Relaxed structures: InTaN2O

Hydrostatic pressure was applied to InTaN2O. The atoms and the lattice relaxed at each pressure.

InTaN2O (C2/m), at 3 GPa, relaxed in PBEsol (VASP):
{"group": "C2/m", "cell": {"a": 7.697, "b": 7.826, "c": 5.357, "beta": 132.33}, "sites": [["In", "4i", 0.2142, 0.5, 0.487], ["N", "4h", 0, 0.3165, 0.5], ["N", "4i", 0.2415, 0.5, 0.1262], ["O", "4g", 0, 0.1735, 0], ["Ta", "4e", 0.25, 0.25, 0]]}

InTaN2O (C2/m), at 6 GPa, relaxed in PBEsol (VASP):
{"group": "C2/m", "cell": {"a": 7.665, "b": 7.786, "c": 5.34, "beta": 132.38}, "sites": [["In", "4i", 0.2174, 0.5, 0.4912], ["N", "4h", 0, 0.3168, 0.5], ["N", "4i", 0.2418, 0.5, 0.1274], ["O", "4g", 0, 0.1721, 0], ["Ta", "4e", 0.25, 0.25, 0]]}

InTaN2O (C2/m), at 12 GPa, relaxed in PBEsol (VASP):
{"group": "C2/m", "cell": {"a": 7.605, "b": 7.716, "c": 5.31, "beta": 132.48}, "sites": [["In", "4i", 0.2218, 0.5, 0.4964], ["N", "4h", 0, 0.3171, 0.5], ["N", "4i", 0.242, 0.5, 0.1289], ["O", "4g", 0, 0.1699, 0], ["Ta", "4e", 0.25, 0.25, 0]]}
